RuCo2NiPtAl5 (Amm2)

RuCo2NiPtAl5 was derived from RuCo2Ni2Al5 (Amm2; itself made from NiAl by substitution) by replacing 50% of the Ni by Pt in an ordered pattern.

How was it computed?
Structure relaxed by r2SCAN in our DFT code. Also run on that structure: the hybrid HSE06 (our DFT code). Relaxed separately: the machine-learned potential PET-OMat-S.

Computing times, on virtual CPUs of a shared AMD EPYC server
Method | k-points | One run
r2SCAN (our DFT code) | 12×8×8 | 3.4 min on 1 CPU
r2SCAN (GPAW) | 12×8×8 | not given
r2SCAN+rVV10 (our DFT code) | 12×8×8 | 2.1 min on 1 CPU
HSE06 (our DFT code) | 11×8×8 | 97 s on 12 CPUs
PET-OMat-S | n/a | under 1 s on 1 CPU
PBEsol+DMFT (w2dynamics) | 12×10×10 | not given
One run is the wall time to compute the 10-atom cell from scratch, at fixed geometry with those k-points, plus any analysis of its bands, orbitals and charges, which differs between methods. DMFT's k-points and times are for primitive cells, which can have fewer atoms, and one run covers its bands and all the iterations of its loop.

The properties listed below are for a state with no moment on Co or Ni. HSE06 tends to make a metal's bands too wide and its moments too large, so a GGA is often nearer to measurement. The density of states is a broadened average over interpolated bands, and can be 20% or more from the value at the Fermi level itself.

Where are the atoms?
The crystal is orthorhombic (Amm2). Its primitive cell in JSON:
{"lattice_angstrom": [[-3.04, 0.0, 0.0], [0.0, 4.0498, 0.0], [0.0, -2.0249, -10.1174]], "species": ["Al", "Al", "Al", "Al", "Al", "Co", "Co", "Pt", "Ni", "Ru"], "fractional": [[0.5, 0.8943, 0.7886], [0.5, 0.3025, 0.605], [0.5, 0.7025, 0.405], [0.5, 0.1032, 0.2064], [0.5, 0.4974, 0.9947], [0.0, 0.4001, 0.8002], [0.0, 0.8021, 0.6042], [0.0, 0.9992, 0.9985], [0.0, 0.5976, 0.1953], [0.0, 0.201, 0.402]]}

What does the calculation predict?
Property | Method and value
Formation energy (eV/atom) | r2SCAN gives −0.692, PET-OMat-S gives −0.693
Volume per atom (Å³) | r2SCAN gives 12.46, PET-OMat-S gives 12.79
Bulk modulus (GPa) | PET-OMat-S gives 175
Density of states within 0.4 eV of E_F (states/eV per atom) | r2SCAN gives 0.41, HSE06 gives 0.28

It has no band gap in r2SCAN. It has none in HSE06 either. Dynamical mean-field theory (PBEsol+DMFT in w2dynamics; U = 7.3 eV and J = 0.88 eV on Co d; U = 8.5 eV and J = 0.93 eV on Ni d; U = 4.7 eV and J = 0.62 eV on Ru d) describes the paramagnet at 600 K. Such results depend on U and J. The paramagnet is a Fermi liquid. It has a mass enhancement of 1.3 and no large unscreened d moment.

What is known of its stability?
At 0 K, PET-OMat-S finds no imaginary vibration in a supercell of 80 atoms. Its r2SCAN energy of mixing from RuCo2Ni2Al5 and RuCo2Pt2Al5 in the Amm2 structure is +17 meV/atom.